Relaxed structures: Fe2AsBr

In Fe2AsBr, every Br atom was replaced by Cl or I. Each began in the structure of Fe2AsBr, and the atoms and the lattice relaxed within its symmetry.

Fe2AsBr (P-6m2), spin-polarized, unstable to distortion according to a learned potential, relaxed in PBEsol (VASP):
{"group": "P-6m2", "cell": {"a": 3.604, "c": 5.835}, "sites": [["As", "1f", "2/3", "1/3", 0.5], ["Br", "1c", "1/3", "2/3", 0], ["Fe", "2g", 0, 0, 0.3071]]}

Fe2AsI (P-6m2), held on the lattice of Fe2AsBr, spin-polarized, relaxed in PBEsol (VASP):
{"group": "P-6m2", "cell": {"a": 3.605, "c": 5.834}, "sites": [["As", "1f", "2/3", "1/3", 0.5], ["Fe", "2g", 0, 0, 0.3057], ["I", "1c", "1/3", "2/3", 0]]}
